Crystal record: Cs2AgInBr5Cl (I4mm)

Cs2AgInBr5Cl was modelled from Cs2AgInCl6 (Fm-3m) by replacing 83.3% of the Cl by Br in an ordered pattern.

How was it computed?
PBEsol: plane-wave DFT (our DFT code), gave the structure
PBE: plane-wave DFT (ABINIT), at the PBEsol geometry

Computing times, on virtual CPUs of a shared Intel Xeon (Granite Rapids) server
Method | k-points | One run
PBEsol (our DFT code) | 4×4×4 | 82 s on 1 CPU
PBE (ABINIT) | 4×4×4 | not given
One run is the wall time to compute the 10-atom cell from scratch, at fixed geometry with those k-points, plus any analysis of its bands, orbitals and charges, which differs between methods.

The formation energy's elemental references include the Br2 molecule.

Where are the atoms?
data_Cs2AgInBr5Cl
_symmetry_space_group_name_H-M 'I4mm'
_symmetry_Int_Tables_number 107
_cell_length_a 7.712
_cell_length_b 7.712
_cell_length_c 10.677
_cell_angle_alpha 90
_cell_angle_beta 90
_cell_angle_gamma 90
loop_
_atom_site_label
_atom_site_fract_x
_atom_site_fract_y
_atom_site_fract_z
Br1 0.2531 0.2531 0.497
Br2 0 0 0.248
Cl1 0 0 0.7591
Ag1 0 0 0.5109
In1 0 0 0.9975
Cs1 0 0.5 0.2481

In has 5 Br at 2.67 to 2.69 and 1 Cl at 2.55 Å; Ag has 5 Br at 2.76 to 2.81 and 1 Cl at 2.65 Å.

What is known of its stability?
At 0 K, PBEsol finds it unstable, with imaginary vibration at the zone centre (down to 30i cm⁻¹).

What does the calculation predict?
Property | Method and value
Band gap (eV) | PBEsol gives 0.08, PBE gives 0.18
Formation energy (eV/atom) | PBEsol gives −1.317
Volume per atom (Å³) | PBEsol gives 31.75

The PBEsol gap is so narrow that the bands may be crossed or inverted.